Mg2LaZn2 (I4/mmm)

The starting structure is a calculated one from the Alexandria database (agm002932053).

r2SCAN: meta-GGA DFT (our DFT code), gave the structure
HSE06: hybrid DFT (our DFT code), at the r2SCAN geometry
PBEsol: plane-wave DFT (our DFT code), relaxed for itself
PET-OMat-S: machine-learned potential, relaxed for itself

Computing times, on virtual CPUs of a shared AMD EPYC server
Method | k-points | One run
r2SCAN (our DFT code) | 8×8×8 | 29 s on 1 CPU
r2SCAN (VASP) | 8×8×8 | not given
PBEsol (our DFT code) | 8×8×8 | 18 s on 1 CPU
rMS-RPBEl (VASP) | 8×8×8 | not given
r2SCAN+SOC (our DFT code) | 8×8×8 | 58 s on 1 CPU
HSE06 (our DFT code) | 8×8×8 | 41 s on 6 CPUs
HSE12 (our DFT code) | 8×8×8 | 37 s on 6 CPUs
PET-OMat-S | n/a | under 1 s on 1 CPU
One run is the wall time to compute the 5-atom cell from scratch, at fixed geometry with those k-points, plus any analysis of its bands, orbitals and charges, which differs between methods.

HSE06 tends to make a metal's bands too wide and its moments too large, so a GGA is often nearer to measurement. The density of states is a broadened average over interpolated bands, and can be 20% or more from the value at the Fermi level itself.

data_Mg2LaZn2
_symmetry_space_group_name_H-M 'I4/mmm'
_symmetry_Int_Tables_number 139
_cell_length_a 4.371
_cell_length_b 4.371
_cell_length_c 12.023
_cell_angle_alpha 90
_cell_angle_beta 90
_cell_angle_gamma 90
loop_
_atom_site_label
_atom_site_fract_x
_atom_site_fract_y
_atom_site_fract_z
Mg1 0 0.5 0.25
Zn1 0 0 0.3962
La1 0 0 0

Property | Method and value
Formation energy (eV/atom) | r2SCAN gives −0.259, PBEsol gives −0.210, PET-OMat-S gives −0.247
Volume per atom (Å³) | r2SCAN gives 22.97, PBEsol gives 22.32, PET-OMat-S gives 23.16
Density of states at E_F (states/eV per atom) | r2SCAN gives 0.78, HSE06 gives 0.66, PBEsol gives 0.86
Highest phonon at Γ (cm⁻¹) | PBEsol gives 268, PET-OMat-S gives 263

It has no band gap in r2SCAN, and the states at the Fermi level are mainly La d and Zn p. It has none in HSE06 or HSE12 either.

At 0 K, PBEsol finds it unstable against strain.